Relaxed structures: TiIr3O8

In TiIr3O8, every Ti atom was replaced by Ru or W. Each began in the structure of TiIr3O8, and the atoms and the lattice relaxed within its symmetry.

TiIr3O8 (R-3), relaxed in r2SCAN (our DFT code):
{"group": "R-3", "cell": {"a": 6.905, "c": 8.423}, "sites": [["Ir", "9d", 0, 0.5, 0.5], ["O", "6c", 0, 0, 0.1535], ["O", "18f", 0.0342, 0.2662, 0.6161], ["Ti", "3b", 0, 0, 0.5]]}

TiIr3O8 (R-3), relaxed in PBEsol (our DFT code):
{"group": "R-3", "cell": {"a": 6.887, "c": 8.38}, "sites": [["Ir", "9d", 0, 0.5, 0.5], ["O", "6c", 0, 0, 0.1541], ["O", "18f", 0.0336, 0.2667, 0.6162], ["Ti", "3b", 0, 0, 0.5]]}

TiIr3O8 (R-3), relaxed in SOGGA (VASP):
{"group": "R-3", "cell": {"a": 6.885, "c": 8.385}, "sites": [["Ir", "9d", 0, 0.5, 0.5], ["O", "6c", 0, 0, 0.1534], ["O", "18f", 0.0332, 0.266, 0.6162], ["Ti", "3b", 0, 0, 0.5]]}

TiIr3O8 (R-3), relaxed in LDA (VASP):
{"group": "R-3", "cell": {"a": 6.857, "c": 8.356}, "sites": [["Ir", "9d", 0, 0.5, 0.5], ["O", "6c", 0, 0, 0.153], ["O", "18f", 0.0329, 0.2656, 0.6162], ["Ti", "3b", 0, 0, 0.5]]}

RuIr3O8 (R-3), relaxed in LDA (VASP):
{"group": "R-3", "cell": {"a": 6.836, "c": 8.366}, "sites": [["Ir", "9d", 0, 0.5, 0.5], ["O", "6c", 0, 0, 0.1492], ["O", "18f", 0.0323, 0.264, 0.6164], ["Ru", "3b", 0, 0, 0.5]]}

WIr3O8 (R-3), relaxed in r2SCAN (our DFT code):
{"group": "R-3", "cell": {"a": 6.923, "c": 8.552}, "sites": [["Ir", "9d", 0, 0.5, 0.5], ["O", "6c", 0, 0, 0.1558], ["O", "18f", 0.0362, 0.261, 0.6147], ["W", "3b", 0, 0, 0.5]]}

WIr3O8 (R-3), relaxed in PBEsol (our DFT code):
{"group": "R-3", "cell": {"a": 6.916, "c": 8.463}, "sites": [["Ir", "9d", 0, 0.5, 0.5], ["O", "6c", 0, 0, 0.1595], ["O", "18f", 0.0356, 0.2632, 0.6147], ["W", "3b", 0, 0, 0.5]]}

WIr3O8 (R-3), relaxed in SOGGA (VASP):
{"group": "R-3", "cell": {"a": 6.918, "c": 8.461}, "sites": [["Ir", "9d", 0, 0.5, 0.5], ["O", "6c", 0, 0, 0.1595], ["O", "18f", 0.0352, 0.2632, 0.6148], ["W", "3b", 0, 0, 0.5]]}

WIr3O8 (R-3), relaxed in LDA (VASP):
{"group": "R-3", "cell": {"a": 6.898, "c": 8.424}, "sites": [["Ir", "9d", 0, 0.5, 0.5], ["O", "6c", 0, 0, 0.1598], ["O", "18f", 0.0349, 0.2635, 0.6149], ["W", "3b", 0, 0, 0.5]]}
